Relaxed structures: WMoO4

A uniaxial stress strained WMoO4 along [1-100]. Positive strain is tensile. The atoms and the rest of the lattice relaxed, so that the only stress is the imposed one.

WMoO4 (P-6m2), relaxed in PBE+D3(BJ) (GPAW):
{"group": "P-6m2", "cell": {"a": 2.817, "c": 10.002}, "sites": [["Mo", "1a", 0, 0, 0], ["O", "2g", 0, 0, 0.3763], ["O", "2h", "1/3", "2/3", 0.1221], ["W", "1d", "1/3", "2/3", 0.5]]}

WMoO4 (P-6m2), relaxed in r2SCAN+rVV10 (VASP):
{"group": "P-6m2", "cell": {"a": 2.816, "c": 9.89}, "sites": [["Mo", "1a", 0, 0, 0], ["O", "2g", 0, 0, 0.3753], ["O", "2h", "1/3", "2/3", 0.123], ["W", "1d", "1/3", "2/3", 0.5]]}

WMoO4 (P-6m2), relaxed in LDA (SIESTA):
{"group": "P-6m2", "cell": {"a": 2.788, "c": 9.596}, "sites": [["Mo", "1a", 0, 0, 0], ["O", "2g", 0, 0, 0.3724], ["O", "2h", "1/3", "2/3", 0.1265], ["W", "1d", "1/3", "2/3", 0.5]]}

WMoO4 (P-6m2), -1% uniaxial strain along [1-100], relaxed in PBE+D3(BJ) (GPAW):
{"group": "Amm2", "cell": {"a": 10.012, "b": 2.826, "c": 4.83}, "sites": [["Mo", "2a", 0, 0, 0.0024], ["O", "4c", 0.1222, 0, 0.3362], ["O", "4c", 0.3762, 0, 0.9971], ["W", "2b", 0.5, 0, 0.331]]}

WMoO4 (P-6m2), -1% uniaxial strain along [1-100], relaxed in LDA (SIESTA):
{"group": "Amm2", "cell": {"a": 9.613, "b": 2.797, "c": 4.78}, "sites": [["Mo", "2a", 0, 0, 0.0015], ["O", "4c", 0.1265, 0, 0.3354], ["O", "4c", 0.3723, 0, 0.9979], ["W", "2b", 0.5, 0, 0.3318]]}

WMoO4 (P-6m2), -0.5% uniaxial strain along [1-100], relaxed in PBE+D3(BJ) (GPAW):
{"group": "Amm2", "cell": {"a": 10.008, "b": 2.821, "c": 4.854}, "sites": [["Mo", "2a", 0, 0, 0.0013], ["O", "4c", 0.1221, 0, 0.3348], ["O", "4c", 0.3762, 0, 0.9985], ["W", "2b", 0.5, 0, 0.3321]]}

WMoO4 (P-6m2), -0.5% uniaxial strain along [1-100], relaxed in LDA (SIESTA):
{"group": "Amm2", "cell": {"a": 9.608, "b": 2.792, "c": 4.804}, "sites": [["Mo", "2a", 0, 0, 0.9993], ["O", "4c", 0.1264, 0, 0.333], ["O", "4c", 0.3724, 0, 0.0004], ["W", "2b", 0.5, 0, 0.334]]}

WMoO4 (P-6m2), +0.5% uniaxial strain along [1-100], relaxed in PBE+D3(BJ) (GPAW):
{"group": "Amm2", "cell": {"a": 9.997, "b": 2.812, "c": 4.903}, "sites": [["Mo", "2a", 0, 0, 0.0003], ["O", "4c", 0.1221, 0, 0.6672], ["O", "4c", 0.3764, 0, 0.9995], ["W", "2b", 0.5, 0, 0.6664]]}

WMoO4 (P-6m2), +0.5% uniaxial strain along [1-100], relaxed in LDA (SIESTA):
{"group": "Amm2", "cell": {"a": 9.592, "b": 2.783, "c": 4.852}, "sites": [["Mo", "2a", 0, 0, 0.0005], ["O", "4c", 0.1264, 0, 0.6674], ["O", "4c", 0.3725, 0, 0.9992], ["W", "2b", 0.5, 0, 0.6662]]}

WMoO4 (P-6m2), +1% uniaxial strain along [1-100], relaxed in PBE+D3(BJ) (GPAW):
{"group": "Amm2", "cell": {"a": 9.991, "b": 2.807, "c": 4.927}, "sites": [["Mo", "2a", 0, 0, 0.0017], ["O", "4c", 0.122, 0, 0.6687], ["O", "4c", 0.3764, 0, 0.998], ["W", "2b", 0.5, 0, 0.6651]]}

WMoO4 (P-6m2), +1% uniaxial strain along [1-100], relaxed in r2SCAN+rVV10 (VASP):
{"group": "Amm2", "cell": {"a": 9.875, "b": 2.806, "c": 4.926}, "sites": [["Mo", "2a", 0, 0, 0.0014], ["O", "4c", 0.123, 0, 0.6684], ["O", "4c", 0.3754, 0, 0.9982], ["W", "2b", 0.5, 0, 0.6653]]}

WMoO4 (P-6m2), +1% uniaxial strain along [1-100], relaxed in LDA (SIESTA):
{"group": "Amm2", "cell": {"a": 9.585, "b": 2.778, "c": 4.876}, "sites": [["Mo", "2a", 0, 0, 0.0012], ["O", "4c", 0.1264, 0, 0.6683], ["O", "4c", 0.3725, 0, 0.9983], ["W", "2b", 0.5, 0, 0.6655]]}

WMoO4 (P-6m2), +1% uniaxial strain along [1-100], other dimensions held, relaxed in PBE+D3(BJ) (GPAW):
{"group": "Amm2", "cell": {"a": 10.003, "b": 2.817, "c": 4.927}, "sites": [["Mo", "2a", 0, 0, 0.0014], ["O", "4c", 0.1218, 0, 0.6683], ["O", "4c", 0.3767, 0, 0.9983], ["W", "2b", 0.5, 0, 0.6653]]}

WMoO4 (P-6m2), +1% uniaxial strain along [1-100], other dimensions held, relaxed in LDA (SIESTA):
{"group": "Amm2", "cell": {"a": 9.596, "b": 2.788, "c": 4.876}, "sites": [["Mo", "2a", 0, 0, 0.002], ["O", "4c", 0.1261, 0, 0.669], ["O", "4c", 0.3728, 0, 0.9976], ["W", "2b", 0.5, 0, 0.6647]]}
